ScRuRhGa (F-43m)

This crystal was modelled from ZrRuRhGa (F-43m) by replacing Zr by Sc.

Method
r2SCAN: meta-GGA DFT (our DFT code), gave the structure
HSE06: hybrid DFT (our DFT code), relaxed for itself
PBEsol: plane-wave DFT (VASP), relaxed for itself
RPA@r2SCAN: random-phase approximation (VASP), at the r2SCAN geometry

Computing times, on virtual CPUs of a shared Intel Xeon server
Method | k-points | One run
r2SCAN (our DFT code) | 10×10×10 | 53 s on 1 CPU
r2SCAN (VASP) | 10×10×10 | not given
PBEsol (VASP) | 10×10×10 | not given
TPSS (VASP) | 10×10×10 | not given
MS0 (VASP) | 10×10×10 | not given
HSE06 (our DFT code) | 8×8×8 | 71 s on 2 CPUs
HISS (our DFT code) | 8×8×8 | 72 s on 2 CPUs
RPA@r2SCAN (VASP) | n/a | not given
PBEsol+DMFT (w2dynamics) | 16×16×16 | not given
One run is the wall time to compute the 4-atom cell from scratch, at fixed geometry with those k-points, plus any analysis of its bands, orbitals and charges, which differs between methods. The RPA's time for a cell covers about twenty starts of its program, on the primitive cell and several k-meshes, which count as one run. DMFT's k-points and times are for primitive cells, which can have fewer atoms, and one run covers its bands and all the iterations of its loop.

The RPA's numerical error is about 5 meV per atom in a crystal with a clear gap and 15 in one without, or at times three times that, so it doesn't resolve smaller differences. The Fermi velocity is from interpolated bands, which at times puts it 10 to 20% too low. HSE06 tends to make a metal's bands too wide and its moments too large, so a GGA is often nearer to measurement. The density of states is a broadened average over interpolated bands, and can be 20% or more from the value at the Fermi level itself.

Structure
The crystal is cubic, F-43m (No. 216), with a = 6.186 Å. Its sites are Ga 4b (0, 0, 1/2); Sc 4a (0, 0, 0); Ru 4c (1/4, 1/4, 1/4); Rh 4d (1/4, 1/4, 3/4).

Stability
At 0 K, r2SCAN finds no imaginary vibration at the zone centre.

Properties
Property | r2SCAN | HSE06 | PBEsol | RPA@r2SCAN
Formation energy (eV/atom) | −0.772 | −0.934 | −0.699 | −0.740
Volume per atom (Å³) | 14.80 | 14.76 | 14.57 | n/a
Bulk modulus (GPa) | n/a | 185 | n/a | n/a
Density of states at E_F (states/eV per atom) | 0.61 | 0.43 | 0.69 | n/a
Shear modulus (GPa) | n/a | 85 | n/a | n/a
Debye temperature from elasticity (K) | n/a | 417 | n/a | n/a
Highest phonon at Γ (cm⁻¹) | 246 | 254 | 247 | n/a
Mean Fermi velocity (10⁵ m/s) | 4.6 | 6.5 | 4.1 | n/a

It has no band gap in r2SCAN. It has none in HSE06 or HISS either. Dynamical mean-field theory (PBEsol+DMFT in w2dynamics; U = 4.5 eV and J = 0.67 eV on Rh d; U = 4.7 eV and J = 0.62 eV on Ru d) describes the paramagnet at 600 K. Such results depend on U and J. The paramagnet is a Fermi liquid. It has a mass enhancement of 1.1 and no large unscreened d moment.